Relaxed structures: Au3Ag4

The outermost plane of Ag on both faces of a (001) film of Au3Ag4 was replaced by Pd, Cd or Hg. The film has 14 atoms in its cell. They relaxed, at the in-plane lattice that an earlier step gave it.

A (001) film of Au3Ag4, about 12 Å thick, relaxed in PBEsol:
14
Lattice="2.7937 0 0 -1.3969 6.8835 0 0 0 24.2557" pbc="T T F"
Ag 0 3.223 6.68
Ag 1.397 5.689 7.076
Au 1.397 1.095 7.953
Au 1.397 3.72 9.062
Au 1.397 6.337 9.929
Ag 1.397 1.709 10.864
Ag 0 4.35 11.515
Ag 1.397 6.862 12.741
Ag 1.397 2.618 13.392
Au 0 4.875 14.327
Au 1.397 0.607 15.194
Au 1.397 3.232 16.302
Ag 0 5.522 17.18
Ag 0 1.105 17.575

A (001) film of Au3Ag4, about 12 Å thick, with Pd for the outermost Ag, relaxed in PBEsol:
14
Lattice="2.7937 0 0 -1.3969 6.8835 0 0 0 23.8952" pbc="T T F"
Pd 0 3.236 6.651
Ag 1.397 5.651 6.906
Au 1.397 1.1 7.717
Au 1.397 3.722 8.928
Au 1.397 6.363 9.721
Ag 1.397 1.699 10.694
Ag 0 4.376 11.35
Ag 1.397 6.835 12.545
Ag 1.397 2.629 13.201
Au 0 4.848 14.174
Au 1.397 0.605 14.967
Au 1.397 3.228 16.178
Ag 0 5.56 16.989
Pd 0 1.092 17.244

A (001) film of Au3Ag4, about 12 Å thick, with Cd for the outermost Ag, relaxed in PBEsol:
14
Lattice="2.7937 0 0 -1.3969 6.8835 0 0 0 23.8952" pbc="T T F"
Cd 0 3.219 6.406
Ag 1.397 5.709 6.855
Au 1.397 1.106 7.762
Au 1.397 3.728 8.897
Au 1.397 6.34 9.726
Ag 1.397 1.706 10.685
Ag 0 4.371 11.362
Ag 1.397 6.84 12.534
Ag 1.397 2.622 13.211
Au 0 4.871 14.169
Au 1.397 0.6 14.998
Au 1.397 3.221 16.134
Ag 0 5.502 17.04
Cd 0 1.109 17.489

A (001) film of Au3Ag4, about 12 Å thick, with Hg for the outermost Ag, relaxed in PBEsol:
14
Lattice="2.7937 0 0 -1.3969 6.8835 0 0 0 23.8952" pbc="T T F"
Hg 0 3.244 6.279
Ag 1.397 5.732 6.878
Au 1.397 1.115 7.786
Au 1.397 3.723 8.9
Au 1.397 6.334 9.726
Ag 1.397 1.703 10.687
Ag 0 4.371 11.363
Ag 1.397 6.84 12.533
Ag 1.397 2.624 13.208
Au 0 4.877 14.169
Au 1.397 0.605 14.995
Au 1.397 3.213 16.109
Ag 0 5.479 17.017
Hg 0 1.084 17.616
